Relaxed structures: Hf2SSe3

In Hf2SSe3, every Hf atom was replaced by Ti, Ge, Zr or Mo. Each began in the structure of Hf2SSe3, and the atoms and the lattice relaxed within its symmetry.

Hf2SSe3 (Pm), relaxed in r2SCAN+rVV10 (VASP):
{"group": "Pm", "cell": {"a": 6.154, "b": 3.717, "c": 6.435, "beta": 90.13}, "sites": [["Hf", "1a", 0.9918, 0, 0.9973], ["Hf", "1b", 0.996, 0.5, 0.5027], ["S", "1b", 0.7694, 0.5, 0.8324], ["Se", "1a", 0.253, 0, 0.6672], ["Se", "1a", 0.7409, 0, 0.3333], ["Se", "1b", 0.249, 0.5, 0.1671]]}

Hf2SSe3 (Pm), relaxed in rev-vdW-DF2 (VASP):
{"group": "Pm", "cell": {"a": 6.11, "b": 3.704, "c": 6.411, "beta": 90.13}, "sites": [["Hf", "1a", 0.9911, 0, 0.9973], ["Hf", "1b", 0.9961, 0.5, 0.5026], ["S", "1b", 0.7642, 0.5, 0.8324], ["Se", "1a", 0.2589, 0, 0.6674], ["Se", "1a", 0.735, 0, 0.3334], ["Se", "1b", 0.2547, 0.5, 0.1669]]}

Ti2SSe3 (Pm), relaxed in r2SCAN+rVV10 (VASP):
{"group": "Pm", "cell": {"a": 6.043, "b": 3.51, "c": 6.078, "beta": 90.07}, "sites": [["S", "1b", 0.7701, 0.5, 0.833], ["Se", "1a", 0.2535, 0, 0.6669], ["Se", "1a", 0.7421, 0, 0.333], ["Se", "1b", 0.2487, 0.5, 0.1672], ["Ti", "1a", 0.9907, 0, 0.996], ["Ti", "1b", 0.9948, 0.5, 0.5038]]}

Ti2SSe3 (Pm), relaxed in rev-vdW-DF2 (VASP):
{"group": "Pm", "cell": {"a": 5.94, "b": 3.485, "c": 6.037, "beta": 90.08}, "sites": [["S", "1b", 0.7626, 0.5, 0.8329], ["Se", "1a", 0.262, 0, 0.6671], ["Se", "1a", 0.734, 0, 0.3329], ["Se", "1b", 0.2566, 0.5, 0.1672], ["Ti", "1a", 0.9902, 0, 0.9957], ["Ti", "1b", 0.9946, 0.5, 0.5042]]}

Ge2SSe3 (Pm), relaxed in r2SCAN+rVV10 (VASP):
{"group": "Pm", "cell": {"a": 6.096, "b": 3.553, "c": 6.149, "beta": 90.0}, "sites": [["Ge", "1a", 0.0048, 0, 0.9969], ["Ge", "1b", 0.0026, 0.5, 0.5035], ["S", "1b", 0.2263, 0.5, 0.8308], ["Se", "1a", 0.2502, 0, 0.3347], ["Se", "1a", 0.7566, 0, 0.6684], ["Se", "1b", 0.7595, 0.5, 0.1658]]}

Ge2SSe3 (Pm), relaxed in rev-vdW-DF2 (VASP):
{"group": "Pm", "cell": {"a": 5.997, "b": 3.568, "c": 6.207, "beta": 90.09}, "sites": [["Ge", "1a", 0.9921, 0, 0.0039], ["Ge", "1b", 0.9996, 0.5, 0.4962], ["S", "1b", 0.7652, 0.5, 0.1706], ["Se", "1a", 0.2531, 0, 0.3293], ["Se", "1a", 0.7404, 0, 0.6645], ["Se", "1b", 0.2496, 0.5, 0.8354]]}

Zr2SSe3 (Pm), relaxed in r2SCAN+rVV10 (VASP):
{"group": "Pm", "cell": {"a": 6.133, "b": 3.762, "c": 6.513, "beta": 90.13}, "sites": [["S", "1b", 0.7667, 0.5, 0.8323], ["Se", "1a", 0.2561, 0, 0.6674], ["Se", "1a", 0.7383, 0, 0.3335], ["Se", "1b", 0.2517, 0.5, 0.1669], ["Zr", "1a", 0.9907, 0, 0.9974], ["Zr", "1b", 0.9964, 0.5, 0.5026]]}

Zr2SSe3 (Pm), relaxed in rev-vdW-DF2 (VASP):
{"group": "Pm", "cell": {"a": 6.083, "b": 3.738, "c": 6.47, "beta": 90.15}, "sites": [["S", "1b", 0.7614, 0.5, 0.8323], ["Se", "1a", 0.2622, 0, 0.6676], ["Se", "1a", 0.7322, 0, 0.3334], ["Se", "1b", 0.2578, 0.5, 0.1669], ["Zr", "1a", 0.9902, 0, 0.9973], ["Zr", "1b", 0.9962, 0.5, 0.5026]]}

Mo2SSe3 (Pm), relaxed in r2SCAN+rVV10 (VASP):
{"group": "Pm", "cell": {"a": 5.927, "b": 3.261, "c": 6.415, "beta": 90.07}, "sites": [["Mo", "1a", 0.0607, 0, 0.9843], ["Mo", "1b", 0.44, 0.5, 0.0076], ["S", "1b", 0.1634, 0.5, 0.7331], ["Se", "1a", 0.3363, 0, 0.2855], ["Se", "1a", 0.6744, 0, 0.7734], ["Se", "1b", 0.8251, 0.5, 0.2161]]}

Mo2SSe3 (Pm), relaxed in rev-vdW-DF2 (VASP):
{"group": "Pm", "cell": {"a": 5.943, "b": 3.252, "c": 6.317, "beta": 90.25}, "sites": [["Mo", "1a", 0.0603, 0, 0.984], ["Mo", "1b", 0.4404, 0.5, 0.0073], ["S", "1b", 0.1628, 0.5, 0.7273], ["Se", "1a", 0.3368, 0, 0.2919], ["Se", "1a", 0.6753, 0, 0.7686], ["Se", "1b", 0.8244, 0.5, 0.2208]]}

Mo2SSe3 (Pm), held on the lattice of Hf2SSe3, relaxed in r2SCAN+rVV10 (VASP):
{"group": "Pm", "cell": {"a": 6.154, "b": 3.72, "c": 6.434, "beta": 90.14}, "sites": [["Mo", "1a", 0.9878, 0, 0.9356], ["Mo", "1b", 0.0031, 0.5, 0.565], ["S", "1b", 0.7456, 0.5, 0.8402], ["Se", "1a", 0.2744, 0, 0.6577], ["Se", "1a", 0.7922, 0, 0.3402], ["Se", "1b", 0.1969, 0.5, 0.1613]]}

Mo2SSe3 (Pm), held on the lattice of Hf2SSe3, relaxed in rev-vdW-DF2 (VASP):
{"group": "Pm", "cell": {"a": 6.109, "b": 3.708, "c": 6.409, "beta": 90.15}, "sites": [["Mo", "1a", 0.9856, 0, 0.9352], ["Mo", "1b", 0.0047, 0.5, 0.5654], ["S", "1b", 0.7402, 0.5, 0.841], ["Se", "1a", 0.2802, 0, 0.6572], ["Se", "1a", 0.7898, 0, 0.3363], ["Se", "1b", 0.1995, 0.5, 0.1648]]}
